Relaxed structures: NbWSiC3

In NbWSiC3, a fraction x of the Nb atoms was replaced by V. Every composition used one cell of 12 atoms with 2 of these sites, and the atoms and the lattice relaxed.

NbWSiC3 (Cm), relaxed in r2SCAN (VASP):
{"group": "Cm", "cell": {"a": 5.518, "b": 3.185, "c": 8.48, "beta": 90.01}, "sites": [["C", "2a", 0.0001, 0, 0.9841], ["C", "2a", 0.1668, 0.5, 0.3371], ["C", "2a", 0.3332, 0, 0.6923], ["Nb", "2a", 0.1664, 0.5, 0.5838], ["Si", "2a", 0.3333, 0, 0.9179], ["W", "2a", 0.0002, 0, 0.2347]]}

NbWSiC3 (Cm), relaxed in PBEsol (VASP):
{"group": "Cm", "cell": {"a": 5.484, "b": 3.166, "c": 8.471, "beta": 90.02}, "sites": [["C", "2a", 0.0001, 0, 0.0154], ["C", "2a", 0.1664, 0.5, 0.662], ["C", "2a", 0.3334, 0, 0.308], ["Nb", "2a", 0.1669, 0.5, 0.4167], ["Si", "2a", 0.3334, 0, 0.0817], ["W", "2a", 0.4999, 0.5, 0.7662]]}

NbVW2Si2C6 (Cm), unstable to distortion according to a learned potential, relaxed in PBEsol (VASP):
{"group": "Cm", "cell": {"a": 17.574, "b": 3.124, "c": 5.404, "beta": 107.76}, "sites": [["C", "2a", 0.0074, 0, 0.0091], ["C", "2a", 0.0087, 0.5, 0.5074], ["C", "2a", 0.1563, 0.5, 0.996], ["C", "2a", 0.158, 0, 0.4862], ["C", "2a", 0.317, 0.5, 0.4719], ["C", "2a", 0.338, 0, 0.0135], ["Nb", "2a", 0.2135, 0, 0.8809], ["Si", "2a", 0.0413, 0.5, 0.8744], ["Si", "2a", 0.0433, 0, 0.3766], ["V", "2a", 0.2024, 0.5, 0.3681], ["W", "2a", 0.3819, 0.5, 0.8608], ["W", "2a", 0.3823, 0, 0.4051]]}

VWSiC3 (Cm), relaxed in r2SCAN (VASP):
{"group": "Cm", "cell": {"a": 5.382, "b": 3.107, "c": 8.257, "beta": 90.05}, "sites": [["C", "2a", 0.0001, 0, 0.982], ["C", "2a", 0.1666, 0.5, 0.6784], ["C", "2a", 0.3336, 0, 0.3519], ["Si", "2a", 0.1666, 0.5, 0.9114], ["V", "2a", 0.3332, 0, 0.5867], ["W", "2a", 0.4999, 0.5, 0.2395]]}

VWSiC3 (Cm), relaxed in PBEsol (VASP):
{"group": "Cm", "cell": {"a": 5.355, "b": 3.091, "c": 8.247, "beta": 90.07}, "sites": [["C", "2a", 0.0002, 0, 0.9829], ["C", "2a", 0.1672, 0.5, 0.353], ["C", "2a", 0.333, 0, 0.6778], ["Si", "2a", 0.3333, 0, 0.9112], ["V", "2a", 0.166, 0.5, 0.5865], ["W", "2a", 0.0003, 0, 0.2386]]}
